Relaxed structures: Sr2Ir3PtGa4

In Sr2Ir3PtGa4, one Ga atom in 16 (site 1 of 3) was replaced by Li, Al or Si. All runs used one cell of 40 atoms, in which the atoms and the lattice relaxed.

Sr2Ir3PtGa4 (P-4m2), relaxed in r2SCAN+SOC:
{"group": "P-4m2", "cell": {"a": 4.299, "c": 10.322}, "sites": [["Ga", "1c", 0.5, 0.5, 0.5], ["Ga", "1d", 0, 0, 0.5], ["Ga", "2g", 0, 0.5, 0.1283], ["Ir", "1a", 0, 0, 0], ["Ir", "2g", 0, 0.5, 0.3726], ["Pt", "1b", 0.5, 0.5, 0], ["Sr", "2g", 0, 0.5, 0.7531]]}

Sr2Ir3PtGa4 (P-4m2), relaxed in HSE06:
{"group": "P-4m2", "cell": {"a": 4.301, "c": 10.328}, "sites": [["Ga", "1c", 0.5, 0.5, 0.5], ["Ga", "1d", 0, 0, 0.5], ["Ga", "2g", 0, 0.5, 0.1278], ["Ir", "1a", 0, 0, 0], ["Ir", "2g", 0, 0.5, 0.3723], ["Pt", "1b", 0.5, 0.5, 0], ["Sr", "2g", 0, 0.5, 0.7537]]}

Sr2Ir3PtGa4 (P-4m2), relaxed in HSE12:
{"group": "P-4m2", "cell": {"a": 4.299, "c": 10.3}, "sites": [["Ga", "1c", 0.5, 0.5, 0.5], ["Ga", "1d", 0, 0, 0.5], ["Ga", "2g", 0, 0.5, 0.1275], ["Ir", "1a", 0, 0, 0], ["Ir", "2g", 0, 0.5, 0.3725], ["Pt", "1b", 0.5, 0.5, 0], ["Sr", "2g", 0, 0.5, 0.754]]}

Li substituting for Ga (site 1 of 3) in Sr2Ir3PtGa4 (P-4m2), 1 in 16, relaxed in r2SCAN:
{"group": "I-4m2", "cell": {"a": 8.575, "c": 20.715}, "sites": [["Ga", "2d", 0, 0.5, 0.75], ["Ga", "4e", 0, 0, 0.2499], ["Ga", "8h", 0.2435, 0.2565, 0.25], ["Ga", "8i", 0, 0.2491, 0.9345], ["Ga", "8i", 0, 0.2501, 0.4371], ["Ir", "8g", 0.2486, 0.2486, 0], ["Ir", "8i", 0, 0.2424, 0.3164], ["Ir", "8i", 0, 0.2499, 0.8127], ["Li", "2c", 0, 0.5, 0.25], ["Pt", "2a", 0, 0, 0], ["Pt", "2b", 0, 0, 0.5], ["Pt", "4f", 0, 0.5, 0.5012], ["Sr", "8i", 0, 0.2488, 0.6243], ["Sr", "8i", 0, 0.2529, 0.1244]]}

Li substituting for Ga (site 1 of 3) in Sr2Ir3PtGa4 (P-4m2), 1 in 16, relaxed in PBEsol:
{"group": "I-4m2", "cell": {"a": 8.491, "c": 20.753}, "sites": [["Ga", "2d", 0, 0.5, 0.75], ["Ga", "4e", 0, 0, 0.2503], ["Ga", "8h", 0.2438, 0.2562, 0.25], ["Ga", "8i", 0, 0.2491, 0.934], ["Ga", "8i", 0, 0.2502, 0.4366], ["Ir", "8g", 0.2485, 0.2485, 0], ["Ir", "8i", 0, 0.2436, 0.3169], ["Ir", "8i", 0, 0.2497, 0.8132], ["Li", "2c", 0, 0.5, 0.25], ["Pt", "2a", 0, 0, 0], ["Pt", "2b", 0, 0, 0.5], ["Pt", "4f", 0, 0.5, 0.5013], ["Sr", "8i", 0, 0.2485, 0.6243], ["Sr", "8i", 0, 0.2527, 0.1245]]}

Li substituting for Ga (site 1 of 3) in Sr2Ir3PtGa4 (P-4m2), 1 in 16, relaxed in HSE06:
{"group": "I-4m2", "cell": {"a": 8.581, "c": 20.71}, "sites": [["Ga", "2d", 0, 0.5, 0.75], ["Ga", "4e", 0, 0, 0.2501], ["Ga", "8h", 0.244, 0.256, 0.25], ["Ga", "8i", 0, 0.2492, 0.9349], ["Ga", "8i", 0, 0.2502, 0.4373], ["Ir", "8g", 0.2488, 0.2488, 0], ["Ir", "8i", 0, 0.2429, 0.3163], ["Ir", "8i", 0, 0.25, 0.8128], ["Li", "2c", 0, 0.5, 0.25], ["Pt", "2a", 0, 0, 0], ["Pt", "2b", 0, 0, 0.5], ["Pt", "4f", 0, 0.5, 0.5011], ["Sr", "8i", 0, 0.2484, 0.624], ["Sr", "8i", 0, 0.2527, 0.1241]]}

Al substituting for Ga (site 1 of 3) in Sr2Ir3PtGa4 (P-4m2), 1 in 16, relaxed in r2SCAN:
{"group": "I-4m2", "cell": {"a": 8.584, "c": 20.71}, "sites": [["Al", "2c", 0, 0.5, 0.25], ["Ga", "2d", 0, 0.5, 0.75], ["Ga", "4e", 0, 0, 0.2495], ["Ga", "8h", 0.2485, 0.2515, 0.25], ["Ga", "8i", 0, 0.25, 0.9356], ["Ga", "8i", 0, 0.2504, 0.4361], ["Ir", "8g", 0.2498, 0.2498, 0], ["Ir", "8i", 0, 0.2503, 0.8137], ["Ir", "8i", 0, 0.251, 0.314], ["Pt", "2a", 0, 0, 0], ["Pt", "2b", 0, 0, 0.5], ["Pt", "4f", 0, 0.5, 0.5004], ["Sr", "8i", 0, 0.2496, 0.123], ["Sr", "8i", 0, 0.2503, 0.6237]]}

Al substituting for Ga (site 1 of 3) in Sr2Ir3PtGa4 (P-4m2), 1 in 16, relaxed in PBEsol:
{"group": "I-4m2", "cell": {"a": 8.502, "c": 20.749}, "sites": [["Al", "2c", 0, 0.5, 0.25], ["Ga", "2d", 0, 0.5, 0.75], ["Ga", "4e", 0, 0, 0.2496], ["Ga", "8h", 0.2488, 0.2512, 0.25], ["Ga", "8i", 0, 0.25, 0.935], ["Ga", "8i", 0, 0.2503, 0.4355], ["Ir", "8g", 0.2498, 0.2498, 0], ["Ir", "8i", 0, 0.2503, 0.8142], ["Ir", "8i", 0, 0.2508, 0.3145], ["Pt", "2a", 0, 0, 0], ["Pt", "2b", 0, 0, 0.5], ["Pt", "4f", 0, 0.5, 0.5003], ["Sr", "8i", 0, 0.2496, 0.1231], ["Sr", "8i", 0, 0.2503, 0.6237]]}

Al substituting for Ga (site 1 of 3) in Sr2Ir3PtGa4 (P-4m2), 1 in 16, relaxed in HSE06:
{"group": "I-4m2", "cell": {"a": 8.591, "c": 20.695}, "sites": [["Al", "2c", 0, 0.5, 0.25], ["Ga", "2d", 0, 0.5, 0.75], ["Ga", "4e", 0, 0, 0.2495], ["Ga", "8h", 0.2489, 0.2511, 0.25], ["Ga", "8i", 0, 0.25, 0.9359], ["Ga", "8i", 0, 0.2504, 0.4363], ["Ir", "8g", 0.2498, 0.2498, 0], ["Ir", "8i", 0, 0.2503, 0.8138], ["Ir", "8i", 0, 0.2516, 0.3139], ["Pt", "2a", 0, 0, 0], ["Pt", "2b", 0, 0, 0.5], ["Pt", "4f", 0, 0.5, 0.5003], ["Sr", "8i", 0, 0.2496, 0.1228], ["Sr", "8i", 0, 0.2502, 0.6233]]}

Si substituting for Ga (site 1 of 3) in Sr2Ir3PtGa4 (P-4m2), 1 in 16, relaxed in r2SCAN:
{"group": "I-4m2", "cell": {"a": 8.593, "c": 20.609}, "sites": [["Ga", "2d", 0, 0.5, 0.75], ["Ga", "4e", 0, 0, 0.2508], ["Ga", "8h", 0.2472, 0.2528, 0.75], ["Ga", "8i", 0, 0.2503, 0.4348], ["Ga", "8i", 0, 0.2505, 0.9364], ["Ir", "8g", 0.2493, 0.2493, 0.5], ["Ir", "8i", 0, 0.2497, 0.8142], ["Ir", "8i", 0, 0.2617, 0.3111], ["Pt", "2a", 0, 0, 0], ["Pt", "2b", 0, 0, 0.5], ["Pt", "4f", 0, 0.5, 0.0009], ["Si", "2c", 0, 0.5, 0.25], ["Sr", "8i", 0, 0.2486, 0.1236], ["Sr", "8i", 0, 0.2502, 0.6234]]}

Si substituting for Ga (site 1 of 3) in Sr2Ir3PtGa4 (P-4m2), 1 in 16, relaxed in PBEsol:
{"group": "I-4m2", "cell": {"a": 8.508, "c": 20.652}, "sites": [["Ga", "2d", 0, 0.5, 0.75], ["Ga", "4e", 0, 0, 0.2511], ["Ga", "8h", 0.2473, 0.2527, 0.75], ["Ga", "8i", 0, 0.2501, 0.4342], ["Ga", "8i", 0, 0.2506, 0.9358], ["Ir", "8g", 0.2492, 0.2492, 0.5], ["Ir", "8i", 0, 0.2496, 0.8147], ["Ir", "8i", 0, 0.2616, 0.3118], ["Pt", "2a", 0, 0, 0], ["Pt", "2b", 0, 0, 0.5], ["Pt", "4f", 0, 0.5, 0.0008], ["Si", "2c", 0, 0.5, 0.25], ["Sr", "8i", 0, 0.2484, 0.1237], ["Sr", "8i", 0, 0.2504, 0.6235]]}

Si substituting for Ga (site 1 of 3) in Sr2Ir3PtGa4 (P-4m2), 1 in 16, relaxed in r2SCAN+SOC:
{"group": "I-4m2", "cell": {"a": 8.592, "c": 20.596}, "sites": [["Ga", "2d", 0, 0.5, 0.75], ["Ga", "4e", 0, 0, 0.2507], ["Ga", "8h", 0.2471, 0.2529, 0.75], ["Ga", "8i", 0, 0.2503, 0.4348], ["Ga", "8i", 0, 0.2505, 0.9364], ["Ir", "8g", 0.2493, 0.2493, 0.5], ["Ir", "8i", 0, 0.2498, 0.8142], ["Ir", "8i", 0, 0.2615, 0.3111], ["Pt", "2a", 0, 0, 0], ["Pt", "2b", 0, 0, 0.5], ["Pt", "4f", 0, 0.5, 0.0008], ["Si", "2c", 0, 0.5, 0.25], ["Sr", "8i", 0, 0.2486, 0.1236], ["Sr", "8i", 0, 0.2501, 0.6234]]}

Si substituting for Ga (site 1 of 3) in Sr2Ir3PtGa4 (P-4m2), 1 in 16, relaxed in HSE06:
{"group": "I-4m2", "cell": {"a": 8.598, "c": 20.596}, "sites": [["Ga", "2d", 0, 0.5, 0.75], ["Ga", "4e", 0, 0, 0.251], ["Ga", "8h", 0.2469, 0.2531, 0.75], ["Ga", "8i", 0, 0.2503, 0.4349], ["Ga", "8i", 0, 0.2505, 0.9367], ["Ir", "8g", 0.2492, 0.2492, 0.5], ["Ir", "8i", 0, 0.2495, 0.8143], ["Ir", "8i", 0, 0.2629, 0.311], ["Pt", "2a", 0, 0, 0], ["Pt", "2b", 0, 0, 0.5], ["Pt", "4f", 0, 0.5, 0.001], ["Si", "2c", 0, 0.5, 0.25], ["Sr", "8i", 0, 0.2485, 0.1234], ["Sr", "8i", 0, 0.2504, 0.623]]}

Si substituting for Ga (site 1 of 3) in Sr2Ir3PtGa4 (P-4m2), 1 in 16, relaxed in HSE12:
{"group": "I-4m2", "cell": {"a": 8.595, "c": 20.532}, "sites": [["Ga", "2d", 0, 0.5, 0.75], ["Ga", "4e", 0, 0, 0.2511], ["Ga", "8h", 0.2467, 0.2533, 0.75], ["Ga", "8i", 0, 0.2503, 0.435], ["Ga", "8i", 0, 0.2505, 0.9369], ["Ir", "8g", 0.2492, 0.2492, 0.5], ["Ir", "8i", 0, 0.2494, 0.8142], ["Ir", "8i", 0, 0.2631, 0.3108], ["Pt", "2a", 0, 0, 0], ["Pt", "2b", 0, 0, 0.5], ["Pt", "4f", 0, 0.5, 0.001], ["Si", "2c", 0, 0.5, 0.25], ["Sr", "8i", 0, 0.2485, 0.1232], ["Sr", "8i", 0, 0.2505, 0.6229]]}
